Computed properties of Ca3W2O9 (R-3c)

Ca3W2O9 was built from Ba3W2O9 (R-3c) by replacing Ba by Ca.

LDA: plane-wave DFT (Quantum ESPRESSO), gave the structure
MACE-MPA-0: machine-learned potential, relaxed for itself
PBE: plane-wave DFT (VASP), at the LDA geometry

Computing times, on virtual CPUs of a shared server
Method | k-points | One run
LDA (Quantum ESPRESSO) | 3×3×3 | 2.4 min on 8 CPUs
PBE (VASP) | 3×3×3 | not given
MACE-MPA-0 | n/a | under 1 s on 1 CPU
One run is the wall time to compute the 28-atom cell from scratch, at fixed geometry with those k-points, plus any analysis of its bands, orbitals and charges, which differs between methods.

A machine-learned potential finds that this structure, once disturbed, distorts and gains at least 148 meV per atom. Spin-orbit coupling is left out of the properties listed below, though the crystal holds W.

Property | Method and value
Band gap (eV) | LDA gives 3.23, PBE gives 3.25
Formation energy (eV/atom) | LDA gives −2.877
Volume per atom (Å³) | LDA gives 11.77, MACE-MPA-0 gives 13.24
Harmonic-mean hole mass (m_e) | PBE gives 5.14

In LDA the gap is nearly direct; the valence edge is mainly O p; the conduction edge is mainly W d and O p.

At 0 K, MACE-MPA-0 finds it unstable against strain.

{"space_group": "R-3c (No. 167, hexagonal axes)", "abc_angstrom": [9.388, 9.388, 12.952], "angles": [90, 90, 120], "sites": [["O", "36f", 0.1878, 0.0223, 0.0835], ["O", "18e", 0, 0.1531, 0.75], ["Ca", "18e", 0, 0.3074, 0.25], ["W", "12c", 0, 0, 0.1379]]}

W has 6 O at 1.81 to 2.04 Å.